Relaxed structures: AlH3

Hydrostatic pressure was applied to AlH3. The atoms and the lattice relaxed at each pressure.

AlH3 (R-3c), relaxed in LDA (GPAW):
{"group": "R-3c", "cell": {"a": 4.266, "c": 11.664}, "sites": [["Al", "6b", 0, 0, 0], ["H", "18e", 0, 0.3379, 0.75]]}

AlH3 (R-3c), relaxed in vdW-DF-C09 (SIESTA):
{"group": "R-3c", "cell": {"a": 4.376, "c": 11.935}, "sites": [["Al", "6b", 0, 0, 0], ["H", "18e", 0, 0.3442, 0.25]]}

AlH3 (R-3c), at 5 GPa, relaxed in PBEsol (VASP):
{"group": "R-3c", "cell": {"a": 4.156, "c": 11.535}, "sites": [["Al", "6b", 0, 0, 0], ["H", "18e", 0, 0.3228, 0.75]]}

AlH3 (R-3c), at 5 GPa, relaxed in LDA (GPAW):
{"group": "R-3c", "cell": {"a": 4.113, "c": 11.444}, "sites": [["Al", "6b", 0, 0, 0], ["H", "18e", 0, 0.3184, 0.75]]}

AlH3 (R-3c), at 5 GPa, relaxed in r2SCAN (GPAW):
{"group": "R-3c", "cell": {"a": 4.223, "c": 11.574}, "sites": [["Al", "6b", 0, 0, 0], ["H", "18e", 0, 0.3439, 0.25]]}

AlH3 (R-3c), at 5 GPa, relaxed in vdW-DF-C09 (SIESTA):
{"group": "R-3c", "cell": {"a": 4.189, "c": 11.668}, "sites": [["Al", "6b", 0, 0, 0], ["H", "18e", 0, 0.3207, 0.75]]}

AlH3 (R-3c), at 10 GPa, relaxed in PBEsol (VASP):
{"group": "R-3c", "cell": {"a": 4.047, "c": 11.343}, "sites": [["Al", "6b", 0, 0, 0], ["H", "18e", 0, 0.3096, 0.75]]}

AlH3 (R-3c), at 10 GPa, relaxed in LDA (GPAW):
{"group": "R-3c", "cell": {"a": 4.013, "c": 11.259}, "sites": [["Al", "6b", 0, 0, 0], ["H", "18e", 0, 0.3064, 0.75]]}

AlH3 (R-3c), at 10 GPa, relaxed in r2SCAN (GPAW):
{"group": "R-3c", "cell": {"a": 4.101, "c": 11.409}, "sites": [["Al", "6b", 0, 0, 0], ["H", "18e", 0, 0.3293, 0.75]]}

AlH3 (R-3c), at 10 GPa, relaxed in vdW-DF-C09 (SIESTA):
{"group": "R-3c", "cell": {"a": 4.074, "c": 11.458}, "sites": [["Al", "6b", 0, 0, 0], ["H", "18e", 0, 0.3073, 0.25]]}

AlH3 (R-3c), at 15 GPa, relaxed in PBEsol (VASP):
{"group": "R-3c", "cell": {"a": 3.967, "c": 11.175}, "sites": [["Al", "6b", 0, 0, 0], ["H", "18e", 0, 0.3003, 0.25]]}

AlH3 (R-3c), at 15 GPa, relaxed in LDA (GPAW):
{"group": "R-3c", "cell": {"a": 3.939, "c": 11.098}, "sites": [["Al", "6b", 0, 0, 0], ["H", "18e", 0, 0.2978, 0.25]]}

AlH3 (R-3c), at 15 GPa, relaxed in r2SCAN (GPAW):
{"group": "R-3c", "cell": {"a": 4.012, "c": 11.266}, "sites": [["Al", "6b", 0, 0, 0], ["H", "18e", 0, 0.3191, 0.75]]}

AlH3 (R-3c), at 15 GPa, relaxed in vdW-DF-C09 (SIESTA):
{"group": "R-3c", "cell": {"a": 3.991, "c": 11.284}, "sites": [["Al", "6b", 0, 0, 0], ["H", "18e", 0, 0.2984, 0.25]]}

AlH3 (R-3c), at 20 GPa, relaxed in PBEsol (VASP):
{"group": "R-3c", "cell": {"a": 3.904, "c": 11.026}, "sites": [["Al", "6b", 0, 0, 0], ["H", "18e", 0, 0.2931, 0.25]]}

AlH3 (R-3c), at 20 GPa, relaxed in LDA (GPAW):
{"group": "R-3c", "cell": {"a": 3.879, "c": 10.952}, "sites": [["Al", "6b", 0, 0, 0], ["H", "18e", 0, 0.291, 0.75]]}

AlH3 (R-3c), at 20 GPa, relaxed in r2SCAN (GPAW):
{"group": "R-3c", "cell": {"a": 3.941, "c": 11.136}, "sites": [["Al", "6b", 0, 0, 0], ["H", "18e", 0, 0.3113, 0.75]]}

AlH3 (R-3c), at 20 GPa, relaxed in vdW-DF-C09 (SIESTA):
{"group": "R-3c", "cell": {"a": 3.926, "c": 11.129}, "sites": [["Al", "6b", 0, 0, 0], ["H", "18e", 0, 0.2918, 0.25]]}
